Relaxed structures: Al2PSb

A uniaxial stress strained Al2PSb along [001]. Positive strain is tensile. Indices refer to the conventional cell of the ordered crystal (Pmc21). The atoms and the rest of the lattice relaxed, so that the only stress is the imposed one.

Al2PSb (Pmc21), relaxed in LDA (VASP):
{"group": "Pmc2_1", "cell": {"a": 4.075, "b": 7.06, "c": 6.7}, "sites": [["Al", "2a", 0, 0.3094, 0.0199], ["Al", "2b", 0.5, 0.1457, 0.4791], ["P", "2b", 0.5, 0.1592, 0.1245], ["Sb", "2a", 0, 0.3304, 0.6263]]}

Al2PSb (Pmc21), relaxed in r2SCAN+D3(BJ)-ATM (our DFT code):
{"group": "Pmc2_1", "cell": {"a": 4.086, "b": 7.088, "c": 6.73}, "sites": [["Al", "2a", 0, 0.3098, 0.0191], ["Al", "2b", 0.5, 0.146, 0.4796], ["P", "2b", 0.5, 0.1592, 0.1248], ["Sb", "2a", 0, 0.3305, 0.6263]]}

Al2PSb (Pmc21), -1.2% uniaxial strain along [001], relaxed in r2SCAN (our DFT code):
{"group": "Pmc2_1", "cell": {"a": 4.111, "b": 7.132, "c": 6.672}, "sites": [["Al", "2a", 0, 0.3096, 0.0201], ["Al", "2b", 0.5, 0.146, 0.4808], ["P", "2b", 0.5, 0.1592, 0.1239], ["Sb", "2a", 0, 0.3309, 0.625]]}

Al2PSb (Pmc21), -1.2% uniaxial strain along [001], relaxed in PBEsol (our DFT code):
{"group": "Pmc2_1", "cell": {"a": 4.104, "b": 7.113, "c": 6.648}, "sites": [["Al", "2a", 0, 0.3092, 0.021], ["Al", "2b", 0.5, 0.146, 0.4806], ["P", "2b", 0.5, 0.1594, 0.1234], ["Sb", "2a", 0, 0.331, 0.6248]]}

Al2PSb (Pmc21), -1.2% uniaxial strain along [001], relaxed in LDA (VASP):
{"group": "Pmc2_1", "cell": {"a": 4.085, "b": 7.08, "c": 6.62}, "sites": [["Al", "2a", 0, 0.309, 0.0211], ["Al", "2b", 0.5, 0.1459, 0.4803], ["P", "2b", 0.5, 0.1593, 0.1234], ["Sb", "2a", 0, 0.331, 0.625]]}

Al2PSb (Pmc21), -1.2% uniaxial strain along [001], relaxed in r2SCAN+D3(BJ)-ATM (our DFT code):
{"group": "Pmc2_1", "cell": {"a": 4.095, "b": 7.106, "c": 6.649}, "sites": [["Al", "2a", 0, 0.3095, 0.0202], ["Al", "2b", 0.5, 0.1461, 0.4807], ["P", "2b", 0.5, 0.1593, 0.1238], ["Sb", "2a", 0, 0.331, 0.625]]}

Al2PSb (Pmc21), +1.2% uniaxial strain along [001], relaxed in r2SCAN (our DFT code):
{"group": "Pmc2_1", "cell": {"a": 4.093, "b": 7.098, "c": 6.835}, "sites": [["Al", "2a", 0, 0.3101, 0.0181], ["Al", "2b", 0.5, 0.1459, 0.4788], ["P", "2b", 0.5, 0.159, 0.1257], ["Sb", "2a", 0, 0.3299, 0.6272]]}

Al2PSb (Pmc21), +1.2% uniaxial strain along [001], relaxed in PBEsol (our DFT code):
{"group": "Pmc2_1", "cell": {"a": 4.085, "b": 7.075, "c": 6.809}, "sites": [["Al", "2a", 0, 0.3099, 0.0187], ["Al", "2b", 0.5, 0.1458, 0.4783], ["P", "2b", 0.5, 0.1592, 0.1255], ["Sb", "2a", 0, 0.3298, 0.6273]]}

Al2PSb (Pmc21), +1.2% uniaxial strain along [001], relaxed in LDA (VASP):
{"group": "Pmc2_1", "cell": {"a": 4.065, "b": 7.042, "c": 6.781}, "sites": [["Al", "2a", 0, 0.3097, 0.0189], ["Al", "2b", 0.5, 0.1457, 0.478], ["P", "2b", 0.5, 0.1591, 0.1255], ["Sb", "2a", 0, 0.3299, 0.6274]]}

Al2PSb (Pmc21), +1.2% uniaxial strain along [001], relaxed in r2SCAN+D3(BJ)-ATM (our DFT code):
{"group": "Pmc2_1", "cell": {"a": 4.077, "b": 7.071, "c": 6.81}, "sites": [["Al", "2a", 0, 0.31, 0.0182], ["Al", "2b", 0.5, 0.146, 0.4786], ["P", "2b", 0.5, 0.1591, 0.1257], ["Sb", "2a", 0, 0.3301, 0.6273]]}

Al2PSb (Pmc21), +2.4% uniaxial strain along [001], relaxed in r2SCAN (our DFT code):
{"group": "Pmc2_1", "cell": {"a": 4.085, "b": 7.083, "c": 6.916}, "sites": [["Al", "2a", 0, 0.3103, 0.0173], ["Al", "2b", 0.5, 0.1459, 0.4779], ["P", "2b", 0.5, 0.1589, 0.1264], ["Sb", "2a", 0, 0.3295, 0.6281]]}

Al2PSb (Pmc21), +2.4% uniaxial strain along [001], relaxed in PBEsol (our DFT code):
{"group": "Pmc2_1", "cell": {"a": 4.076, "b": 7.057, "c": 6.89}, "sites": [["Al", "2a", 0, 0.3101, 0.0178], ["Al", "2b", 0.5, 0.1458, 0.4773], ["P", "2b", 0.5, 0.1591, 0.1263], ["Sb", "2a", 0, 0.3294, 0.6283]]}

Al2PSb (Pmc21), +2.4% uniaxial strain along [001], relaxed in LDA (VASP):
{"group": "Pmc2_1", "cell": {"a": 4.056, "b": 7.024, "c": 6.861}, "sites": [["Al", "2a", 0, 0.3099, 0.018], ["Al", "2b", 0.5, 0.1457, 0.477], ["P", "2b", 0.5, 0.1589, 0.1263], ["Sb", "2a", 0, 0.3294, 0.6285]]}

Al2PSb (Pmc21), +2.4% uniaxial strain along [001], relaxed in r2SCAN+D3(BJ)-ATM (our DFT code):
{"group": "Pmc2_1", "cell": {"a": 4.069, "b": 7.055, "c": 6.891}, "sites": [["Al", "2a", 0, 0.3103, 0.0173], ["Al", "2b", 0.5, 0.146, 0.4777], ["P", "2b", 0.5, 0.159, 0.1264], ["Sb", "2a", 0, 0.3296, 0.6283]]}

Al2PSb (Pmc21), +2.4% uniaxial strain along [001], other dimensions held, relaxed in r2SCAN (our DFT code):
{"group": "Pmc2_1", "cell": {"a": 4.102, "b": 7.115, "c": 6.916}, "sites": [["Al", "2a", 0, 0.3103, 0.0175], ["Al", "2b", 0.5, 0.1459, 0.4784], ["P", "2b", 0.5, 0.1589, 0.1262], ["Sb", "2a", 0, 0.3296, 0.6277]]}

Al2PSb (Pmc21), +2.4% uniaxial strain along [001], other dimensions held, relaxed in PBEsol (our DFT code):
{"group": "Pmc2_1", "cell": {"a": 4.094, "b": 7.093, "c": 6.89}, "sites": [["Al", "2a", 0, 0.3101, 0.018], ["Al", "2b", 0.5, 0.1458, 0.4779], ["P", "2b", 0.5, 0.159, 0.1261], ["Sb", "2a", 0, 0.3295, 0.6278]]}

Al2PSb (Pmc21), +2.4% uniaxial strain along [001], other dimensions held, relaxed in LDA (VASP):
{"group": "Pmc2_1", "cell": {"a": 4.075, "b": 7.06, "c": 6.861}, "sites": [["Al", "2a", 0, 0.3099, 0.0182], ["Al", "2b", 0.5, 0.1456, 0.4776], ["P", "2b", 0.5, 0.1589, 0.1261], ["Sb", "2a", 0, 0.3294, 0.628]]}

Al2PSb (Pmc21), +2.4% uniaxial strain along [001], other dimensions held, relaxed in r2SCAN+D3(BJ)-ATM (our DFT code):
{"group": "Pmc2_1", "cell": {"a": 4.086, "b": 7.088, "c": 6.891}, "sites": [["Al", "2a", 0, 0.3103, 0.0175], ["Al", "2b", 0.5, 0.1459, 0.4782], ["P", "2b", 0.5, 0.1589, 0.1262], ["Sb", "2a", 0, 0.3297, 0.6278]]}
